Monoclinic MgYAg6 from first principles

The starting structure is a calculated one from the Alexandria database (agm005827288).

Our DFT code relaxed the cell in r2SCAN, with our DFT code's soft PAW datasets, plane waves to 500 eV, Gaussian smearing of 0.1 eV. A copy was also relaxed with PBEsol (our DFT code) and the machine-learned potential PET-MAD-S 1.6.

Computing times, on virtual CPUs of a shared AMD EPYC server
Method | k-points | One run
r2SCAN (our DFT code) | 9×9×5 | 97 s on 1 CPU
r2SCAN (VASP) | 9×9×5 | not given
PBEsol (our DFT code) | 9×9×5 | 52 s on 1 CPU
r2SCAN-L (VASP) | 9×9×5 | not given
r2SCAN+SOC (our DFT code) | 9×9×5 | 74 s on 4 CPUs
HSE06 (our DFT code) | 9×9×5 | 49 s on 12 CPUs
PET-MAD-S 1.6 | n/a | under 1 s on 1 CPU
One run is the wall time to compute the 8-atom cell from scratch, at fixed geometry with those k-points, plus any analysis of its bands, orbitals and charges, which differs between methods.

The density of states is a broadened average over interpolated bands, and can be 20% or more from the value at the Fermi level itself.

The crystal is monoclinic (C2/m). Its primitive cell in JSON:
{"lattice_angstrom": [[4.6869, -2.1213, -0.0236], [4.6869, 2.1213, -0.0236], [-3.7541, 0.0, 7.5772]], "species": ["Mg", "Y", "Ag", "Ag", "Ag", "Ag", "Ag", "Ag"], "fractional": [[0.0, 0.0, 0.5], [0.0, 0.0, 0.0], [0.247, 0.247, 0.8625], [0.753, 0.753, 0.1375], [0.2514, 0.2514, 0.3846], [0.7486, 0.7486, 0.6154], [0.4951, 0.4951, 0.258], [0.5049, 0.5049, 0.742]]}

At 0 K, PBEsol finds no imaginary vibration at the zone centre.

Property | r2SCAN | PBEsol | PET-MAD-S 1.6
Formation energy (eV/atom) | −0.169 | −0.207 | −0.178
Bulk modulus (GPa) | n/a | 94 | 77
Density of states within 0.4 eV of E_F (states/eV per atom) | 0.37 | 0.39 | n/a
Shear modulus (GPa) | n/a | 28 | 26